Computed properties of La2Rh4FeP3 (P-4m2)

La2Rh4FeP3 was derived from La2Rh4NiAs3 (P-4m2) by replacing Ni by Fe, then replacing As by P.

Structure relaxed by r2SCAN in our DFT code. Relaxed separately: the hybrid HSE06 (our DFT code) and PBEsol (our DFT code).

Computing times, on virtual CPUs of a shared AMD EPYC server
Method | k-points | One run
r2SCAN (our DFT code) | 7×7×3 | 1.7 min on 1 CPU
PBEsol (our DFT code) | 7×7×3 | 60 s on 1 CPU
rMGGAC (VASP) | 7×7×3 | not given
revTPSS (VASP) | 7×7×3 | not given
HSE03 (our DFT code) | 7×7×3 | 78 s on 8 CPUs
HSE06 (our DFT code) | 7×7×3 | 77 s on 8 CPUs
PBEsol+DMFT (w2dynamics) | 8×8×4 | not given
One run is the wall time to compute the 10-atom cell from scratch, at fixed geometry with those k-points, plus any analysis of its bands, orbitals and charges, which differs between methods. DMFT's k-points and times are for primitive cells, which can have fewer atoms, and one run covers its bands and all the iterations of its loop.

r2SCAN tends to overstate a metal's moments. The formation energy's elemental references include orthorhombic P. HSE06 tends to make a metal's bands too wide and its moments too large, so a GGA is often nearer to measurement. The density of states is a broadened average over interpolated bands, and can be 20% or more from the value at the Fermi level itself. Bulk La2Rh4FeP3 was computed with parallel spins. At its relaxed geometry under PBEsol, the lower of two antiparallel starts ends within 15 meV per magnetic atom, so the true order is left open.

The crystal is tetragonal (P-4m2). Its primitive cell in extended XYZ format, in Å:
10
Lattice="4.1346 0 0 0 4.1346 0 0 0 9.9323" pbc="T T T"
Fe 0 0 0
P 2.067 2.067 0
P 0 2.067 6.301
P 2.067 0 3.632
Rh 2.067 2.067 4.966
Rh 0 0 4.966
Rh 0 2.067 8.664
Rh 2.067 0 1.269
La 0 2.067 2.433
La 2.067 0 7.499

Formation energy (eV/atom): r2SCAN gives −1.067, HSE06 gives −1.190, PBEsol gives −1.008
Spin moment per atom (μB): r2SCAN gives 0.29, HSE06 gives 0.33, PBEsol gives 0.29
Volume per atom (Å³): r2SCAN gives 16.98, HSE06 gives 16.77, PBEsol gives 16.48
Bulk modulus (GPa): r2SCAN gives 160, PBEsol gives 170
Density of states at E_F (states/eV per atom): r2SCAN gives 0.53, HSE06 gives 0.30, PBEsol gives 0.57
Shear modulus (GPa): r2SCAN gives 67, PBEsol gives 73

It has no band gap in r2SCAN. It has none in HSE03 or HSE06 either. Dynamical mean-field theory (PBEsol+DMFT in w2dynamics; U = 6.6 eV and J = 0.82 eV on Fe d; U = 4.5 eV and J = 0.67 eV on Rh d; a static U of 2 eV on P p; no 4f states) describes the paramagnet at 600 K. Such results depend on U and J, and some true Mott insulators stay metals. The paramagnet is a bad metal, in which d electrons of Fe scatter too strongly to form quasiparticles, so it has no mass enhancement. It has unscreened d moments of up to 2.5 μB.

At 0 K, PBEsol finds no imaginary vibration at the zone centre.